Computed properties of TiNbFe4 (P63mc)

The starting structure is that of NbFe2 (P6_3/mmc), with half of the Nb replaced by Ti in one ordered arrangement.

We optimised the atoms and lattice with plane-wave LDA in VASP, keeping the symmetry. For comparison we relaxed it with the machine-learned potential PET-OMat-S.

Computing times, on virtual CPUs of a shared server
Method | k-points | One run
LDA (VASP) | 8×8×4 | not given
rSCAN (GPAW) | 8×8×4 | 55 min on 8 CPUs
PET-OMat-S | n/a | under 1 s on 1 CPU
One run is the wall time to compute the 12-atom cell from scratch, at fixed geometry with those k-points, plus any analysis of its bands, orbitals and charges, which differs between methods.

The density of states is a broadened average over interpolated bands, and can be 20% or more from the value at the Fermi level itself. Bulk TiNbFe4 was computed with parallel spins. At its relaxed geometry under LDA, one antiparallel start ends within 15 meV per magnetic atom, so the true order is left open.

Hexagonal, P63mc (No. 186), with a = 4.625 Å, c = 7.603 Å
Ti 2b (1/3, 2/3, 0.065)
Fe 2a (0, 0, 0.003), 6c (0.3418, 0.1709, 0.250)
Nb 2b (1/3, 2/3, 0.433)

At 0 K, PET-OMat-S finds no imaginary vibration in a supercell of 48 atoms.

Property | Method and value
Formation energy (eV/atom) | LDA gives −0.373, PET-OMat-S gives −0.215
Spin moment per atom (μB) | LDA gives 0.15
Volume per atom (Å³) | LDA gives 11.74, PET-OMat-S gives 12.91
Bulk modulus (GPa) | PET-OMat-S gives 120
Density of states within 0.4 eV of E_F (states/eV per atom) | LDA gives 1.34

It has no band gap in LDA, and the states at the Fermi level are mainly Fe d.